Tetragonal TiHfIr2 from first principles

This crystal was built from ScHfIr2 (P4/mmm) by replacing Sc by Ti.

Method
Structure relaxed by PBEsol in our DFT code. Relaxed separately: the machine-learned potential SevenNet-l3i5.

Computing times, on virtual CPUs of a shared AMD EPYC server
Method | k-points | One run
PBEsol (our DFT code) | 11×11×5 | 15 s on 1 CPU
r2SCAN (our DFT code) | 11×11×5 | 28 s on 1 CPU
MS1 (VASP) | 11×11×5 | not given
HSE06 (our DFT code) | 9×9×4 | 47 s on 2 CPUs
SevenNet-l3i5 | n/a | under 1 s on 1 CPU
PBEsol+DMFT (w2dynamics) | 18×18×8 | not given
One run is the wall time to compute the 4-atom cell from scratch, at fixed geometry with those k-points, plus any analysis of its bands, orbitals and charges, which differs between methods. DMFT's k-points and times are for primitive cells, which can have fewer atoms, and one run covers its bands and all the iterations of its loop.

The plasma energy is the unscreened one, from the bands' slopes on the Fermi surface, which was sampled on a fine grid of its own, and not on the k-mesh. It is not the plasmon's energy, which is shifted by transitions between bands. Among metals that have been measured, Drude fits to optical data mostly come within 10% of such values for simple and noble metals. They are up to about 40% lower for transition metals and their compounds, and lower still for strongly correlated ones. The mean over directions is a root mean square. Spin-orbit coupling can matter with Hf and Ir: in tests on metals with 5d elements, it lowered the plasma energy by 5% typically and 17% at most. The resistivity is only the part that phonons cause in a perfect, ordered crystal, by the Boltzmann equation with harmonic phonons and no thermal expansion. In tests, half of 74 compounds measured 1.1 to 2 times r2SCAN's value, or 1.2 to 2.1 times PBEsol's, in part from their defects. A quarter measured more, carbides often several times as much, and a few about a third less than was computed. Spin-orbit coupling is left out, and can matter with Hf or Ir: in tests with Ta, W, Re, Ir and Pt, leaving it out put the resistivity 4 to 36% low. The mean over directions is the inverse of the mean conductivity, and is near a polycrystal's value.

Properties
Property | PBEsol | SevenNet-l3i5
Formation energy (eV/atom) | −0.868 | −0.868
Volume per atom (Å³) | 15.72 | 16.46
Resistivity from phonons at 300 K (mean over directions), in μΩ cm | 22.3 | n/a
Drude plasma energy (mean over directions), in eV | 5.25 | n/a

It has no band gap in PBEsol, and the states at the Fermi level are mainly Hf d, Ti d and Ir d. It has none in HSE06 either. Dynamical mean-field theory (PBEsol+DMFT in w2dynamics; U = 3.7 eV and J = 0.57 eV on Ti d) describes the paramagnet at 600 K. Such results depend on U and J. The paramagnet is a Fermi liquid. It has a mass enhancement of 1.0 and no large unscreened d moment.

Stability
At 0 K, PBEsol finds no imaginary vibration in a supercell of 128 atoms, though SevenNet-l3i5 finds it unstable, with imaginary vibration at the zone centre (down to 46i cm⁻¹).

Structure
The crystal is tetragonal, P4/mmm (No. 123), with a = 2.987 Å, c = 7.046 Å. Its sites are Ti 1a (0, 0, 0); Hf 1b (0, 0, 1/2); Ir 2h (1/2, 1/2, 0.224).